Relaxed structures: V2WFe

In V2WFe, one V atom in 16 was replaced by Ti, Mn or Nb. All runs used one cell of 32 atoms, in which the atoms and the lattice relaxed.

Ti substituting for V in V2WFe (Fm-3m), 1 in 16, relaxed in r2SCAN:
{"group": "F-43m", "cell": {"a": 11.872}, "sites": [["Fe", "16e", 0.124, 0.124, 0.376], ["Fe", "16e", 0.126, 0.126, 0.874], ["Ti", "4a", 0, 0, 0], ["V", "4b", 0, 0, 0.5], ["V", "4c", 0.25, 0.25, 0.25], ["V", "4d", 0.25, 0.25, 0.75], ["V", "24f", 0, 0, 0.2505], ["V", "24g", 0.0001, 0.25, 0.75], ["W", "16e", 0.125, 0.125, 0.625], ["W", "16e", 0.1267, 0.1267, 0.1267]]}

Ti substituting for V in V2WFe (Fm-3m), 1 in 16, relaxed in PBEsol:
{"group": "F-43m", "cell": {"a": 11.801}, "sites": [["Fe", "16e", 0.1241, 0.1241, 0.3759], ["Fe", "16e", 0.1259, 0.1259, 0.8741], ["Ti", "4a", 0, 0, 0], ["V", "4b", 0, 0, 0.5], ["V", "4c", 0.25, 0.25, 0.25], ["V", "4d", 0.25, 0.25, 0.75], ["V", "24f", 0, 0, 0.2506], ["V", "24g", 0, 0.25, 0.75], ["W", "16e", 0.125, 0.125, 0.625], ["W", "16e", 0.1265, 0.1265, 0.1265]]}

Mn substituting for V in V2WFe (Fm-3m), 1 in 16, spin-polarized, relaxed in r2SCAN (doubtful):
{"group": "F-43m", "cell": {"a": 11.992}, "sites": [["Fe", "16e", 0.1251, 0.1251, 0.8749], ["Fe", "16e", 0.1255, 0.1255, 0.3745], ["Mn", "4a", 0, 0, 0], ["V", "4b", 0, 0, 0.5], ["V", "4c", 0.25, 0.25, 0.25], ["V", "4d", 0.25, 0.25, 0.75], ["V", "24f", 0, 0, 0.2492], ["V", "24g", 0.0009, 0.25, 0.25], ["W", "16e", 0.1237, 0.1237, 0.1237], ["W", "16e", 0.1249, 0.1249, 0.6249]]}

Mn substituting for V in V2WFe (Fm-3m), 1 in 16, spin-polarized, relaxed in PBEsol:
{"group": "F-43m", "cell": {"a": 11.768}, "sites": [["Fe", "16e", 0.1264, 0.1264, 0.8736], ["Fe", "16e", 0.1266, 0.1266, 0.3734], ["Mn", "4a", 0, 0, 0], ["V", "4b", 0, 0, 0.5], ["V", "4c", 0.25, 0.25, 0.25], ["V", "4d", 0.25, 0.25, 0.75], ["V", "24f", 0, 0, 0.2485], ["V", "24g", 0.0006, 0.25, 0.25], ["W", "16e", 0.1237, 0.1237, 0.1237], ["W", "16e", 0.1245, 0.1245, 0.6245]]}

Nb substituting for V in V2WFe (Fm-3m), 1 in 16, relaxed in r2SCAN:
{"group": "F-43m", "cell": {"a": 11.9}, "sites": [["Fe", "16e", 0.124, 0.124, 0.376], ["Fe", "16e", 0.1268, 0.1268, 0.8732], ["Nb", "4a", 0, 0, 0], ["V", "4b", 0, 0, 0.5], ["V", "4c", 0.25, 0.25, 0.25], ["V", "4d", 0.25, 0.25, 0.75], ["V", "24f", 0, 0, 0.2523], ["V", "24g", 0.0007, 0.25, 0.75], ["W", "16e", 0.125, 0.125, 0.625], ["W", "16e", 0.1273, 0.1273, 0.1273]]}

Nb substituting for V in V2WFe (Fm-3m), 1 in 16, relaxed in PBEsol:
{"group": "F-43m", "cell": {"a": 11.83}, "sites": [["Fe", "16e", 0.1241, 0.1241, 0.3759], ["Fe", "16e", 0.1268, 0.1268, 0.8732], ["Nb", "4a", 0, 0, 0], ["V", "4b", 0, 0, 0.5], ["V", "4c", 0.25, 0.25, 0.25], ["V", "4d", 0.25, 0.25, 0.75], ["V", "24f", 0, 0, 0.2523], ["V", "24g", 0.0007, 0.25, 0.75], ["W", "16e", 0.125, 0.125, 0.625], ["W", "16e", 0.1273, 0.1273, 0.1273]]}

Nb substituting for V in V2WFe (Fm-3m), 1 in 16, relaxed in HSE06:
{"group": "F-43m", "cell": {"a": 11.875}, "sites": [["Fe", "16e", 0.124, 0.124, 0.376], ["Fe", "16e", 0.1267, 0.1267, 0.8733], ["Nb", "4a", 0, 0, 0], ["V", "4b", 0, 0, 0.5], ["V", "4c", 0.25, 0.25, 0.25], ["V", "4d", 0.25, 0.25, 0.75], ["V", "24f", 0, 0, 0.2522], ["V", "24g", 0.0007, 0.25, 0.75], ["W", "16e", 0.125, 0.125, 0.625], ["W", "16e", 0.1274, 0.1274, 0.1274]]}
